Computed properties of Sc4CGa2 (I4/mmm)

This crystal was built from Y4CSn2 (I4/mmm) by replacing Sn by Ga, then replacing Y by Sc.

We optimised the atoms and lattice with plane-wave r2SCAN in our DFT code, keeping the symmetry. For comparison we relaxed it with the hybrid HSE06 (our DFT code), PBEsol (our DFT code) and the machine-learned potential SevenNet-0.

Computing times, on virtual CPUs of a shared AMD EPYC server
Method | k-points | One run
r2SCAN (our DFT code) | 8×8×8 | 44 s on 1 CPU
PBEsol (our DFT code) | 8×8×8 | 26 s on 1 CPU
mBEEF (VASP) | 8×8×8 | not given
HSE06 (our DFT code) | 8×8×8 | 32 s on 8 CPUs
SevenNet-0 | n/a | under 1 s on 1 CPU
One run is the wall time to compute the 7-atom cell from scratch, at fixed geometry with those k-points, plus any analysis of its bands, orbitals and charges, which differs between methods.

The formation energy's elemental references include diamond-cubic C. HSE06 tends to make a metal's bands too wide and its moments too large, so a GGA is often nearer to measurement. The density of states is a broadened average over interpolated bands, and can be 20% or more from the value at the Fermi level itself.

{"space_group": "I4/mmm (No. 139)", "abc_angstrom": [4.478, 4.478, 13.497], "angles": [90, 90, 90], "sites": [["C", "2a", 0, 0, 0], ["Sc", "4c", 0, 0.5, 0], ["Sc", "4e", 0, 0, 0.1671], ["Ga", "4e", 0, 0, 0.3722]]}

Property | r2SCAN | HSE06 | PBEsol | SevenNet-0
Formation energy (eV/atom) | −0.644 | −0.624 | −0.558 | −0.590
Volume per atom (Å³) | 19.33 | 19.37 | 18.80 | 20.08
Bulk modulus (GPa) | n/a | n/a | n/a | 67
Density of states at E_F (states/eV per atom) | 0.46 | 0.34 | 0.40 | n/a
Highest phonon at Γ (cm⁻¹) | n/a | 548 | 557 | 490

It has no band gap in r2SCAN, and the states at the Fermi level are mainly Sc d and Ga p. It has none in HSE06 either.

At 0 K, r2SCAN finds almost no stiffness against one strain.